Relaxed structures from a DFT study of interstitial Ar in C (Fd-3m)

They can include metastable forms and reference structures, such as a clean host or a free molecule. Learned potentials proposed many of the starting structures, and made any amorphous part.

A periodic cell (ArC280, charge +1, net moment 1 μB), relaxed in r2SCAN:
281
Lattice="0 -7.1195 10.6792 -7.1195 -10.6792 0 10.6792 0 -7.1195" pbc="T T T"
C 4.011 -10.246 -6.686
C 9.351 -1.344 -6.678
C 3.113 -9.357 -5.794
C 4.895 -7.574 -5.781
C 6.669 -5.789 -5.782
C 8.449 -4.012 -5.785
C 8.45 -0.453 -5.792
C 2.213 -10.239 -4.911
C 4.01 -8.493 -4.899
C 5.782 -6.682 -4.888
C 7.561 -4.9 -4.893
C 5.78 -3.119 -4.895
C 9.342 -3.126 -4.903
C 7.556 -1.341 -4.9
C 3.109 -11.19 -4.072
C 4.983 -9.42 -4.125
C 1.242 -9.349 -4.067
C 3.108 -7.599 -3.974
C 6.689 -7.562 -4.004
C 4.894 -5.793 -3.995
C 6.67 -4.008 -4.007
C 4.884 -2.233 -4.008
C 8.446 -2.235 -4.013
C 6.644 -0.458 -4.018
C 4.204 -10.511 -3.393
C 2.018 -8.403 -3.176
C 2.211 -12.03 -3.122
C 0.386 -10.253 -3.135
C 5.832 -8.453 -3.111
C 4.011 -6.674 -3.074
C 7.579 -6.665 -3.11
C 0.398 -6.644 -3.115
C 2.221 -4.898 -3.113
C 5.79 -4.894 -3.109
C 4 -3.122 -3.116
C 7.559 -3.121 -3.118
C 5.766 -1.347 -3.12
C 4.983 -11.241 -2.3
C 3.115 -12.907 -2.239
C 1.242 -11.185 -2.231
C -2.236 -11.13 -2.231
C 2.446 -9.368 -2.249
C -0.479 -9.346 -2.231
Ar 3.96 -9.325 -2.207
C 1.244 -7.513 -2.223
C -0.473 -5.768 -2.227
C 3.11 -5.781 -2.213
C 6.715 -5.747 -2.214
C 1.332 -4.009 -2.228
C 4.89 -4.01 -2.223
C 8.466 -3.994 -2.226
C 3.112 -2.231 -2.23
C 6.648 -2.247 -2.228
C 4.995 -7.435 -2.144
C 4.011 -12.013 -1.373
C 2.232 -13.788 -1.339
C 0.399 -12.051 -1.339
C 2.019 -10.294 -1.283
C -1.349 -10.239 -1.34
C 5.832 -10.229 -1.333
C -3.122 -8.454 -1.339
C 0.387 -8.441 -1.321
C 7.587 -8.443 -1.324
C -1.356 -6.667 -1.334
C 2.212 -6.665 -1.333
C 5.863 -6.595 -1.303
C 0.437 -4.897 -1.339
C 4.007 -4.891 -1.325
C 7.592 -4.871 -1.331
C 2.225 -3.122 -1.342
C 5.775 -3.125 -1.334
C 4.002 -1.342 -1.342
C 4.222 -8.165 -1.045
C 1.334 -12.902 -0.451
C 4.897 -12.895 -0.455
C -4.001 -11.131 -0.457
C 3.109 -11.09 -0.478
C -2.227 -9.346 -0.455
C -0.448 -4.014 -0.453
C 1.338 -2.238 -0.458
C 3.122 -14.676 -0.447
C -0.467 -11.133 -0.442
C 1.246 -9.341 -0.391
C -4.011 -7.563 -0.449
C -0.475 -7.555 -0.438
C 3.109 -7.501 -0.379
C 6.719 -7.537 -0.417
C -2.238 -5.782 -0.444
C 1.326 -5.783 -0.443
C 8.474 -5.772 -0.439
C 4.914 -5.748 -0.417
C 3.114 -4.005 -0.444
C 6.684 -3.995 -0.44
C 4.891 -2.23 -0.447
C 4.993 -9.264 -0.314
C 0.453 -13.788 0.447
C 4.008 -13.784 0.439
C -1.339 -12.02 0.444
C 2.227 -12 0.435
C 5.783 -12.004 0.439
C -3.099 -10.24 0.424
C -4.89 -8.46 0.439
C -1.35 -8.453 0.449
C -3.123 -6.676 0.446
C 0.436 -6.674 0.447
C -1.341 -4.898 0.443
C 2.224 -4.895 0.446
C 9.357 -4.886 0.447
C 0.445 -3.134 0.426
C 4.008 -3.118 0.444
C 2.232 -1.352 0.424
C 0.4 -10.233 0.477
C 4.011 -10.193 0.45
C 2.213 -8.452 0.46
C 5.861 -8.422 0.526
C 7.593 -6.658 0.461
C 4.009 -6.62 0.501
C 5.798 -4.874 0.462
C 1.344 -14.678 1.336
C -3.998 -12.913 1.326
C -0.438 -12.9 1.335
C 3.117 -12.894 1.328
C -5.768 -11.151 1.298
C -2.218 -11.129 1.329
C 1.331 -11.117 1.338
C 4.895 -11.113 1.332
C -3.972 -9.354 1.3
C 3.111 -9.332 1.345
C -2.229 -7.563 1.336
C 1.326 -7.56 1.342
C 8.472 -7.559 1.346
C -0.45 -5.786 1.335
C 6.687 -5.774 1.347
C 10.242 -5.781 1.335
C 1.335 -4.015 1.325
C 4.903 -3.994 1.345
C -0.441 -2.257 1.307
C -0.468 -9.343 1.353
C 6.713 -9.333 1.374
C 4.912 -7.538 1.375
C 3.116 -5.759 1.362
C 4.008 -15.571 2.223
C -1.323 -13.79 2.227
C 2.23 -13.788 2.223
C -6.672 -12.071 2.169
C -3.094 -12.027 2.214
C 0.45 -12.012 2.227
C 4.005 -12.007 2.222
C -4.826 -10.263 2.152
C -1.34 -10.235 2.232
C 2.223 -10.23 2.229
C 5.79 -10.228 2.233
C -3.107 -8.458 2.22
C 0.439 -8.452 2.232
C 7.589 -8.451 2.247
C 4.007 -8.444 2.238
C -1.335 -6.675 2.225
C 2.222 -6.669 2.233
C 5.794 -6.66 2.245
C 9.356 -6.672 2.228
C 0.445 -4.899 2.221
C 4.007 -4.882 2.238
C 7.575 -4.889 2.229
C 2.232 -3.133 2.211
C 1.34 -16.464 3.115
C -0.439 -14.683 3.115
C 3.118 -14.683 3.114
C -5.769 -12.939 3.089
C -2.21 -12.909 3.113
C 1.339 -12.903 3.116
C 4.892 -12.903 3.115
C -3.967 -11.146 3.093
C -0.442 -11.123 3.117
C 3.115 -11.123 3.117
C 6.671 -11.125 3.119
C -2.22 -9.345 3.117
C 1.333 -9.342 3.118
C 4.895 -9.342 3.121
C 8.464 -9.346 3.123
C -0.445 -7.562 3.119
C 3.111 -7.56 3.121
C 6.681 -7.562 3.124
C -2.22 -5.783 3.115
C 1.333 -5.784 3.117
C 4.894 -5.776 3.121
C -0.444 -4.01 3.108
C 3.121 -4.005 3.118
C -1.339 -15.574 4
C 2.226 -15.576 4.002
C -3.095 -13.808 4.005
C 0.449 -13.793 4.004
C 4.005 -13.798 4.008
C -4.826 -12.085 3.976
C -1.326 -12.016 4.005
C 2.226 -12.016 4.008
C 5.78 -12.017 4.007
C -3.097 -10.241 4.001
C 0.448 -10.235 4.007
C 4.003 -10.236 4.008
C 7.564 -10.237 4.006
C -1.331 -8.453 4.008
C 2.223 -8.454 4.007
C 5.783 -8.454 4.008
C 0.445 -6.673 4.007
C 4.001 -6.672 4.007
C 7.564 -6.676 4.003
C -1.33 -4.893 4.003
C 2.226 -4.896 4.004
C 0.45 -3.124 3.993
C -0.467 -16.467 4.876
C -2.221 -14.69 4.892
C 1.33 -14.689 4.891
C -3.971 -12.933 4.887
C -0.442 -12.905 4.896
C 3.115 -12.912 4.902
C -2.214 -11.126 4.894
C 1.336 -11.126 4.896
C 4.891 -11.129 4.897
C -3.97 -9.341 4.898
C -0.441 -9.343 4.896
C 3.111 -9.347 4.896
C 6.67 -9.349 4.893
C -2.212 -7.557 4.899
C 1.334 -7.564 4.896
C 4.885 -7.567 4.892
C -0.44 -5.781 4.895
C 3.111 -5.784 4.895
C 1.337 -4.006 4.892
C 0.398 -15.576 5.748
C -3.12 -15.575 5.783
C -4.889 -13.796 5.779
C -1.343 -13.792 5.781
C 2.225 -13.806 5.795
C -3.104 -12.017 5.782
C 0.446 -12.014 5.784
C 4.003 -12.022 5.791
C -1.328 -10.232 5.785
C 2.224 -10.238 5.785
C 0.448 -8.454 5.785
C 3.998 -8.459 5.783
C -1.324 -6.668 5.788
C 2.223 -6.675 5.784
C 5.766 -6.679 5.775
C 0.448 -4.891 5.783
C -2.239 -16.466 6.67
C -4.009 -14.683 6.673
C -0.47 -14.678 6.666
C -2.228 -12.9 6.674
C 1.327 -12.904 6.679
C -3.991 -11.122 6.678
C -0.445 -11.123 6.675
C 3.112 -11.13 6.676
C -2.212 -9.34 6.681
C 1.335 -9.346 6.674
C -0.438 -7.562 6.676
C 3.11 -7.567 6.672
C 1.336 -5.782 6.673
C -3.124 -17.357 7.561
C -4.896 -15.573 7.562
C -1.357 -15.571 7.558
C -3.123 -13.789 7.561
C -1.346 -12.004 7.565
C -3.104 -10.225 7.574
C 0.446 -10.236 7.563
C -1.324 -8.451 7.568
C 2.223 -8.458 7.562
C 0.45 -6.673 7.564
C -4.009 -16.464 8.451
C -5.784 -14.679 8.451
C -2.24 -14.68 8.451
C -4.011 -12.898 8.452
C -2.227 -11.118 8.456
C -0.441 -9.346 8.454
C 1.336 -7.567 8.451
C -4.894 -17.357 9.338
C -4.898 -13.79 9.341
C -3.122 -12.01 9.344
C -1.332 -10.235 9.345
C 0.449 -8.46 9.339
C -5.782 -16.466 10.228
C -0.439 -7.57 10.23

A periodic cell (ArC128), relaxed in r2SCAN:
129
Lattice="7.1195 -7.1195 0 7.1195 0 7.1195 0 -7.1195 7.1195" pbc="T T T"
C 6.721 -5.775 1.336
C 3.126 -2.216 1.344
C 1.358 -0.439 1.335
C 5.001 -3.887 1.409
C 7.583 -8.448 2.224
C 5.839 -6.66 2.221
C 2.229 -3.105 2.22
C 4.249 -4.605 2.505
C 6.699 -7.555 3.116
C 8.477 -5.775 3.119
C 6.727 -3.977 3.134
C 1.347 -2.216 3.116
C 4.921 -2.195 3.128
C 3.128 -0.437 3.117
C 5 -5.701 3.224
C 3.132 -3.953 3.157
C 7.569 -10.224 4.005
C 5.792 -8.439 4
C 9.356 -8.446 4.006
C 7.583 -6.663 4.009
C 4.021 -6.629 4
C 2.229 -4.891 4.006
C 4.016 -3.073 4.037
C 5.859 -4.868 4.065
C 6.681 -9.335 4.895
C 8.467 -7.556 4.896
C 4.902 -7.549 4.887
C 3.127 -5.767 4.895
C 6.7 -5.769 4.907
C 10.246 -5.783 4.896
C 1.348 -3.994 4.894
C 4.921 -3.982 4.915
C 8.475 -3.998 4.901
C 3.133 -2.215 4.895
C 6.7 -2.215 4.895
C 4.921 -0.448 4.875
C 7.583 -12.006 5.782
C 5.792 -10.23 5.791
C 9.356 -10.223 5.784
C 11.135 -8.476 5.753
C 4.015 -8.446 5.784
C 7.569 -8.445 5.785
C 2.242 -6.664 5.782
C 5.787 -6.663 5.781
C 9.348 -6.658 5.785
C 4.016 -4.879 5.787
C 7.548 -4.887 5.766
C 5.799 -3.106 5.787
C 10.251 -7.596 6.633
C 8.388 -5.762 6.628
C 12.121 -5.849 6.566
C 6.7 -11.114 6.675
C 4.901 -9.344 6.681
C 8.467 -9.333 6.674
C 3.129 -7.556 6.674
C 6.662 -7.561 6.669
C 1.358 -5.775 6.672
C 4.9 -5.774 6.674
C 3.128 -3.993 6.674
C 6.675 -3.993 6.673
C 10.236 -4.031 6.711
C 4.921 -2.235 6.662
C 8.475 -2.221 6.678
C 6.728 -0.453 6.657
C 11.371 -6.945 7.285
C 12.979 -8.504 7.548
C 9.152 -4.834 7.513
C 7.597 -13.79 7.559
C 5.839 -12.009 7.569
C 9.36 -12.003 7.564
C 4.02 -10.231 7.601
C 7.583 -10.221 7.567
C 11.136 -10.226 7.559
C 2.243 -8.448 7.566
C 5.787 -8.449 7.566
C 9.348 -8.444 7.571
C 4.013 -6.666 7.564
C 7.525 -6.676 7.553
C 5.781 -4.883 7.563
C 7.549 -3.087 7.568
C 10.246 -9.333 8.447
C 12.121 -7.662 8.382
C 9.59 -5.779 8.45
C 8.389 -3.949 8.443
C 6.7 -2.228 8.449
C 8.477 -11.111 8.455
C 6.7 -9.322 8.461
C 4.899 -7.557 8.456
C 8.388 -7.601 8.467
C 3.128 -5.775 8.455
C 6.657 -5.775 8.455
Ar 11.049 -5.774 8.453
C 4.899 -3.993 8.454
C 9.36 -13.786 9.346
C 11.132 -12.003 9.346
C 9.362 -10.221 9.344
C 12.906 -10.22 9.344
C 7.549 -8.463 9.342
C 11.14 -8.438 9.309
C 5.782 -6.666 9.347
C 7.597 -11.998 9.351
C 5.859 -10.165 9.362
C 4.016 -8.443 9.351
C 9.152 -6.715 9.396
C 7.526 -4.874 9.356
C 10.248 -11.113 10.236
C 8.475 -9.329 10.232
C 12.021 -9.325 10.229
C 6.675 -7.557 10.237
C 10.236 -7.518 10.199
C 4.9 -5.775 10.236
C 6.662 -3.989 10.241
C 8.389 -5.786 10.282
C 11.136 -13.79 11.123
C 9.362 -12.005 11.128
C 12.906 -12.006 11.129
C 7.602 -10.216 11.132
C 11.134 -10.223 11.126
C 5.799 -8.443 11.123
C 9.366 -8.434 11.114
C 7.549 -6.662 11.143
C 12.021 -11.12 12.023
C 10.25 -9.334 12.015
C 8.475 -7.552 12.009
C 6.701 -5.78 12.002
C 12.979 -13.801 12.845
C 11.14 -12.04 12.91
C 9.366 -10.235 12.915
C 7.602 -8.452 12.897

A periodic cell (ArC128, charge +2), relaxed in HSE06:
129
Lattice="7.1195 -7.1195 0 7.1195 0 7.1195 0 -7.1195 7.1195" pbc="T T T"
Ar 6.759 -6.725 0.44
C 4.777 -3.93 1.334
C 3.102 -2.232 1.326
C 1.544 -0.469 1.414
C 6.49 -5.216 1.908
C 7.567 -8.413 2.207
C 3.931 -4.887 2.239
C 2.194 -3.111 2.219
C 5.719 -6.58 2.373
C 6.421 -4.096 3.029
C 6.667 -7.534 3.128
C 8.556 -5.86 3.101
C 3.066 -4.002 3.123
C 1.319 -2.218 3.111
C 4.856 -2.221 3.111
C 4.775 -5.79 3.198
C 3.185 -0.483 3.15
C 7.551 -10.236 4.008
C 5.779 -8.455 4.004
C 9.338 -8.46 4.005
C 3.943 -6.701 4.027
C 7.573 -6.672 3.995
C 2.194 -4.906 4.013
C 5.674 -4.906 4.043
C 3.967 -3.119 4.006
C 8.43 -4.042 4.849
C 6.644 -2.309 4.816
C 4.841 -0.471 4.849
C 6.668 -9.348 4.897
C 4.882 -7.576 4.891
C 8.45 -7.568 4.893
C 3.1 -5.799 4.894
C 6.658 -5.784 4.879
C 10.236 -5.798 4.894
C 1.319 -4.014 4.907
C 4.855 -4.014 4.904
C 3.082 -2.235 4.89
C 7.565 -12.037 5.83
C 5.779 -10.242 5.79
C 9.337 -10.239 5.784
C 4.005 -8.472 5.774
C 7.559 -8.462 5.782
C 11.083 -8.472 5.772
C 2.255 -6.694 5.774
C 5.783 -6.687 5.772
C 9.333 -6.68 5.782
C 4.008 -4.903 5.776
C 7.548 -4.909 5.764
C 5.758 -3.15 5.765
C 6.443 -0.719 6.401
C 3.182 -3.977 6.642
C 6.667 -11.118 6.711
C 4.882 -9.354 6.669
C 8.45 -9.351 6.676
C 3.143 -7.581 6.663
C 6.67 -7.577 6.668
C 10.213 -7.572 6.672
C 4.911 -5.794 6.662
C 8.437 -5.794 6.664
C 11.971 -5.775 6.704
C 1.535 -5.711 6.653
C 6.669 -4.017 6.658
C 10.198 -4.008 6.66
C 4.837 -2.279 6.653
C 8.442 -2.242 6.663
C 9.513 -11.934 7.506
C 3.945 -10.219 7.544
C 12.801 -8.563 7.524
C 7.553 -3.123 7.55
C 7.573 -10.25 7.572
C 11.128 -10.244 7.557
C 2.257 -8.47 7.551
C 5.783 -8.473 7.557
C 9.332 -8.463 7.564
C 4.046 -6.689 7.555
C 7.553 -6.687 7.558
C 11.083 -6.67 7.575
C 5.792 -4.903 7.556
C 9.313 -4.899 7.556
C 5.723 -11.877 7.665
C 8.269 -13.444 7.914
C 8.555 -11.144 8.385
C 10.235 -9.352 8.447
C 6.674 -5.795 8.45
C 4.918 -4.003 8.449
C 8.434 -4.008 8.449
C 6.672 -2.222 8.426
C 6.658 -9.366 8.46
C 4.911 -7.583 8.451
C 8.437 -7.58 8.45
C 11.963 -7.543 8.472
C 3.224 -5.783 8.462
C 10.191 -5.785 8.459
C 7.932 -12.4 8.963
C 9.359 -10.258 9.334
C 5.675 -10.202 9.338
C 12.909 -10.228 9.343
C 4.009 -8.469 9.342
C 7.548 -8.481 9.335
C 5.792 -6.688 9.341
C 9.313 -6.689 9.345
C 7.552 -4.902 9.343
C 9.516 -13.858 9.431
C 11.174 -12.011 9.352
C 11.105 -8.458 9.354
C 10.255 -11.135 10.229
C 8.429 -9.396 10.203
C 12.015 -9.343 10.232
C 6.669 -7.586 10.227
C 10.196 -7.585 10.237
C 4.918 -5.795 10.242
C 8.435 -5.795 10.236
C 6.675 -4.007 10.236
C 7.524 -10.341 11.024
C 11.13 -13.807 11.122
C 9.36 -12.03 11.107
C 12.91 -12.02 11.135
C 11.127 -10.242 11.122
C 5.759 -8.48 11.095
C 9.317 -8.491 11.113
C 7.553 -6.694 11.121
C 12.016 -11.133 12.021
C 10.224 -9.361 12.003
C 8.442 -7.582 12.002
C 6.673 -5.817 12.023
C 12.808 -13.837 12.805
C 7.558 -8.532 12.831
C 11.107 -12.011 12.908
C 9.318 -10.251 12.873

A periodic cell (ArC128, charge +1, net moment 1 μB), relaxed in HSE06:
129
Lattice="7.1195 -7.1195 0 7.1195 0 7.1195 0 -7.1195 7.1195" pbc="T T T"
C 6.71 -5.782 1.335
C 3.114 -2.22 1.342
C 1.345 -0.445 1.334
C 4.988 -3.887 1.403
C 7.57 -8.455 2.222
C 5.829 -6.671 2.224
C 2.215 -3.105 2.223
C 4.213 -4.614 2.502
C 6.688 -7.565 3.116
C 8.465 -5.783 3.117
C 6.714 -3.985 3.132
C 1.332 -2.221 3.117
C 4.909 -2.201 3.127
C 3.115 -0.444 3.115
C 4.987 -5.714 3.23
C 3.107 -3.949 3.168
C 7.555 -10.231 4.005
C 9.343 -8.453 4.003
C 5.78 -8.448 3.999
C 7.57 -6.671 4.006
C 4.01 -6.638 4.004
C 2.215 -4.894 4.012
C 4.007 -3.079 4.038
C 5.847 -4.871 4.065
C 6.668 -9.343 4.894
C 4.891 -7.558 4.887
C 8.451 -7.566 4.891
C 3.114 -5.774 4.898
C 6.69 -5.779 4.907
C 10.233 -5.791 4.89
C 1.332 -4.001 4.896
C 4.909 -3.99 4.916
C 8.465 -4.005 4.899
C 3.117 -2.223 4.894
C 6.689 -2.222 4.895
C 4.908 -0.455 4.874
C 11.124 -8.487 5.749
C 7.57 -12.014 5.782
C 5.78 -10.237 5.788
C 9.343 -10.233 5.784
C 4.004 -8.453 5.784
C 7.555 -8.454 5.782
C 2.23 -6.672 5.783
C 5.775 -6.671 5.78
C 9.333 -6.673 5.774
C 4.005 -4.887 5.788
C 7.542 -4.893 5.767
C 5.789 -3.113 5.786
C 10.226 -7.617 6.619
C 8.376 -5.784 6.625
C 12.1 -5.849 6.565
C 6.688 -11.12 6.672
C 4.891 -9.349 6.678
C 8.451 -9.346 6.67
C 3.118 -7.563 6.673
C 6.649 -7.571 6.666
C 1.345 -5.783 6.671
C 4.889 -5.782 6.673
C 3.115 -4.002 6.673
C 6.666 -4.002 6.673
C 10.234 -4.034 6.704
C 4.908 -2.243 6.662
C 8.465 -2.228 6.676
C 6.712 -0.459 6.658
C 11.322 -6.944 7.293
C 12.963 -8.509 7.544
C 9.152 -4.84 7.507
C 7.584 -13.798 7.558
C 5.83 -12.013 7.566
C 9.348 -12.012 7.563
C 4.01 -10.233 7.598
C 7.57 -10.23 7.566
C 11.124 -10.236 7.558
C 2.23 -8.454 7.565
C 5.775 -8.456 7.566
C 9.333 -8.463 7.564
C 4.002 -6.673 7.564
C 7.512 -6.686 7.55
C 5.771 -4.891 7.562
C 7.543 -3.098 7.564
C 10.233 -9.346 8.446
C 12.1 -7.672 8.388
C 9.577 -5.808 8.429
C 6.688 -2.236 8.45
C 8.465 -11.12 8.454
C 6.69 -9.329 8.458
C 4.889 -7.563 8.454
C 8.376 -7.612 8.452
C 3.117 -5.783 8.454
C 6.646 -5.783 8.453
Ar 11.082 -5.769 8.466
C 4.888 -4.002 8.453
C 8.38 -3.959 8.455
C 9.348 -13.793 9.344
C 7.585 -12.006 9.35
C 11.121 -12.012 9.344
C 9.35 -10.231 9.343
C 12.895 -10.229 9.342
C 7.542 -8.469 9.344
C 11.128 -8.452 9.31
C 4.005 -8.449 9.349
C 5.771 -6.675 9.345
C 5.848 -10.171 9.365
C 9.152 -6.731 9.396
C 7.515 -4.881 9.356
C 10.237 -11.122 10.234
C 8.465 -9.338 10.232
C 12.01 -9.336 10.229
C 6.666 -7.564 10.235
C 10.234 -7.533 10.203
C 4.888 -5.783 10.234
C 6.65 -3.995 10.241
C 8.38 -5.781 10.278
C 11.124 -13.798 11.12
C 9.35 -12.013 11.125
C 12.895 -12.014 11.127
C 7.589 -10.224 11.132
C 11.123 -10.232 11.124
C 5.789 -8.451 11.124
C 9.355 -8.444 11.116
C 7.543 -6.672 11.139
C 12.011 -11.127 12.02
C 10.242 -9.343 12.013
C 8.465 -7.56 12.009
C 6.689 -5.786 12.001
C 12.963 -13.812 12.847
C 11.128 -12.046 12.903
C 9.355 -10.241 12.912
C 7.589 -8.46 12.896

A periodic cell (ArC128), relaxed in HSE06:
129
Lattice="7.1195 -7.1195 0 7.1195 0 7.1195 0 -7.1195 7.1195" pbc="T T T"
C 6.676 -5.783 1.323
C 4.921 -4.024 1.313
C 3.132 -2.268 1.283
C 1.27 -0.434 1.279
C 7.528 -8.466 2.204
C 5.782 -6.673 2.213
C 4.016 -4.897 2.209
C 2.229 -3.115 2.221
C 5 -2.331 3.034
C 6.658 -7.565 3.105
C 9.59 -7.561 3.11
C 4.9 -5.783 3.104
C 8.389 -5.739 3.093
C 3.127 -4.005 3.097
C 6.7 -4.017 3.1
C 1.27 -2.272 3.116
C 7.549 -10.253 3.992
C 5.782 -8.457 3.997
C 9.151 -8.507 4.048
C 4.013 -6.674 3.996
C 7.527 -6.664 4.006
C 2.242 -4.892 3.994
C 5.787 -4.891 3.993
C 4.02 -3.109 3.96
C 3.117 -2.19 4.85
C 6.676 -9.347 4.887
C 4.9 -7.566 4.887
C 8.389 -7.577 4.932
C 3.129 -5.784 4.886
C 6.663 -5.779 4.891
C 10.251 -5.743 4.927
C 1.355 -4 4.882
C 4.902 -3.997 4.879
C 8.467 -4.006 4.886
C 6.7 -2.226 4.885
C 5 -0.374 4.991
C 7.601 -12.007 5.782
C 5.799 -10.234 5.774
C 9.366 -10.224 5.765
C 4.016 -8.461 5.773
C 7.548 -8.452 5.794
C 11.14 -8.42 5.769
C 2.243 -6.676 5.778
C 5.787 -6.676 5.779
C 9.349 -6.681 5.775
C 4.015 -4.894 5.776
C 7.569 -4.895 5.775
C 5.793 -3.11 5.769
C 4.921 -9.357 6.646
C 6.699 -11.125 6.665
C 8.474 -9.342 6.659
C 3.127 -7.573 6.665
C 6.7 -7.57 6.653
C 10.246 -7.557 6.664
C 1.355 -5.788 6.67
C 4.902 -5.791 6.673
C 8.467 -5.784 6.663
C 12.04 -5.773 6.684
C 3.131 -4.005 6.665
C 6.682 -4.005 6.665
C 10.252 -4.005 6.665
C 4.902 -2.22 6.656
C 8.467 -2.226 6.666
C 6.7 -0.44 6.676
C 7.549 -13.797 7.536
C 4.016 -10.266 7.523
C 7.601 -10.242 7.547
C 5.858 -8.472 7.497
C 5.799 -12.016 7.556
C 9.366 -12.025 7.565
C 11.134 -10.236 7.553
C 9.362 -8.454 7.551
C 12.907 -8.454 7.55
C 2.229 -8.449 7.554
C 4.021 -6.71 7.56
C 7.583 -6.677 7.551
C 11.136 -6.669 7.556
C 5.793 -4.9 7.56
C 9.356 -4.894 7.553
C 7.569 -3.115 7.555
C 5 -7.636 8.338
C 8.475 -11.13 8.447
C 6.726 -9.362 8.427
C 10.249 -9.346 8.443
C 8.477 -7.565 8.441
C 12.019 -7.564 8.443
C 6.7 -5.785 8.444
C 10.248 -5.784 8.443
C 4.902 -4.014 8.45
C 8.467 -4.004 8.444
C 6.663 -2.232 8.439
C 3.117 -5.821 8.48
C 4.246 -8.728 9.061
C 9.151 -13.742 9.282
C 7.548 -11.996 9.337
C 5.858 -10.293 9.317
C 9.362 -10.238 9.335
C 12.907 -10.239 9.336
C 7.596 -8.461 9.329
C 11.133 -8.456 9.334
C 5.838 -6.679 9.338
C 9.36 -6.674 9.333
C 7.583 -4.892 9.336
C 11.14 -12.021 9.369
C 10.246 -11.126 10.232
C 8.478 -9.348 10.224
C 12.02 -9.347 10.225
Ar 3.93 -7.564 10.225
C 6.721 -7.565 10.224
C 10.248 -7.565 10.224
C 8.478 -5.782 10.225
C 6.7 -3.993 10.23
C 5.001 -5.679 10.296
C 9.349 -12.015 11.108
C 12.978 -11.956 11.132
C 7.583 -10.238 11.113
C 11.136 -10.233 11.12
C 5.838 -8.451 11.11
C 9.36 -8.456 11.116
C 7.597 -6.669 11.12
C 11.368 -13.52 11.388
C 12.04 -11.106 12.016
C 10.248 -9.346 12.005
C 8.477 -7.565 12.008
C 6.726 -5.768 12.022
C 11.136 -11.984 12.926
C 9.356 -10.236 12.895
C 7.583 -8.453 12.898
C 12.978 -13.777 12.953

A periodic cell (ArC128, charge -1, net moment 1 μB), relaxed in HSE06:
129
Lattice="7.1195 -7.1195 0 7.1195 0 7.1195 0 -7.1195 7.1195" pbc="T T T"
C 6.709 -5.782 1.334
C 3.116 -2.226 1.341
C 1.347 -0.448 1.334
C 4.988 -3.897 1.406
C 7.572 -8.456 2.223
C 5.82 -6.663 2.215
C 2.217 -3.114 2.218
C 4.242 -4.618 2.499
C 6.689 -7.562 3.113
C 8.467 -5.782 3.118
C 6.716 -3.985 3.131
C 1.338 -2.223 3.116
C 4.908 -2.205 3.126
C 3.118 -0.445 3.116
C 4.988 -5.71 3.221
C 3.118 -3.966 3.151
C 7.558 -10.231 4.005
C 9.343 -8.453 4.005
C 5.782 -8.447 3.998
C 7.572 -6.672 4.007
C 4.012 -6.639 3.995
C 2.217 -4.899 4.003
C 4.002 -3.084 4.033
C 5.846 -4.877 4.061
C 6.671 -9.342 4.894
C 4.89 -7.556 4.885
C 8.458 -7.564 4.894
C 3.116 -5.776 4.891
C 6.687 -5.777 4.904
C 10.236 -5.789 4.897
C 1.338 -4.001 4.894
C 4.908 -3.991 4.912
C 8.463 -4.007 4.901
C 3.121 -2.223 4.894
C 6.689 -2.223 4.894
C 4.908 -0.455 4.877
C 7.572 -12.013 5.78
C 5.782 -10.238 5.79
C 9.343 -10.231 5.783
C 4.004 -8.454 5.782
C 7.558 -8.454 5.783
C 11.121 -8.481 5.755
C 2.231 -6.671 5.779
C 5.776 -6.673 5.779
C 9.336 -6.666 5.785
C 4.005 -4.888 5.785
C 7.535 -4.898 5.763
C 5.786 -3.114 5.785
C 10.238 -7.599 6.638
C 12.108 -5.855 6.567
C 8.374 -5.774 6.624
C 6.689 -11.123 6.675
C 4.891 -9.352 6.68
C 8.458 -9.342 6.673
C 3.118 -7.565 6.671
C 6.649 -7.572 6.665
C 1.346 -5.783 6.67
C 4.889 -5.782 6.672
C 3.118 -4.001 6.673
C 6.664 -4.001 6.672
C 10.24 -4.039 6.711
C 4.909 -2.24 6.662
C 8.464 -2.23 6.678
C 6.717 -0.461 6.657
C 11.364 -6.949 7.288
C 12.965 -8.509 7.548
C 9.116 -4.857 7.527
C 7.587 -13.797 7.559
C 5.82 -12.022 7.573
C 9.349 -12.011 7.562
C 4.012 -10.241 7.597
C 7.572 -10.229 7.565
C 11.124 -10.233 7.559
C 2.232 -8.457 7.565
C 5.776 -8.458 7.563
C 9.337 -8.452 7.571
C 4.002 -6.674 7.562
C 7.515 -6.686 7.55
C 5.771 -4.892 7.563
C 7.536 -3.093 7.569
C 10.235 -9.34 8.448
C 12.108 -7.668 8.382
C 9.519 -5.788 8.449
C 8.375 -3.954 8.446
C 6.688 -2.233 8.448
C 8.466 -11.118 8.454
C 6.687 -9.332 8.46
C 4.89 -7.565 8.454
C 8.374 -7.612 8.463
C 3.117 -5.783 8.454
C 6.65 -5.783 8.454
Ar 11.051 -5.783 8.453
C 4.889 -4.001 8.454
C 9.35 -13.794 9.345
C 7.587 -12.008 9.349
C 11.122 -12.011 9.345
C 9.351 -10.228 9.342
C 12.896 -10.227 9.344
C 4.005 -8.452 9.348
C 7.535 -8.473 9.339
C 11.131 -8.444 9.31
C 5.771 -6.673 9.345
C 5.845 -10.176 9.36
C 9.116 -6.709 9.381
C 7.515 -4.879 9.357
C 10.238 -11.12 10.236
C 8.463 -9.336 10.229
C 12.01 -9.334 10.227
C 6.663 -7.564 10.236
C 10.24 -7.527 10.197
C 4.89 -5.783 10.236
C 6.65 -3.994 10.242
C 8.374 -5.791 10.283
C 11.124 -13.797 11.122
C 9.351 -12.013 11.128
C 12.896 -12.012 11.129
C 7.591 -10.225 11.131
C 11.123 -10.231 11.126
C 5.786 -8.451 11.122
C 9.357 -8.438 11.109
C 7.536 -6.668 11.144
C 12.01 -11.129 12.023
C 10.236 -9.342 12.013
C 8.463 -7.558 12.007
C 6.688 -5.788 12.003
C 12.965 -13.808 12.846
C 11.131 -12.046 12.912
C 9.358 -10.247 12.918
C 7.592 -8.46 12.896
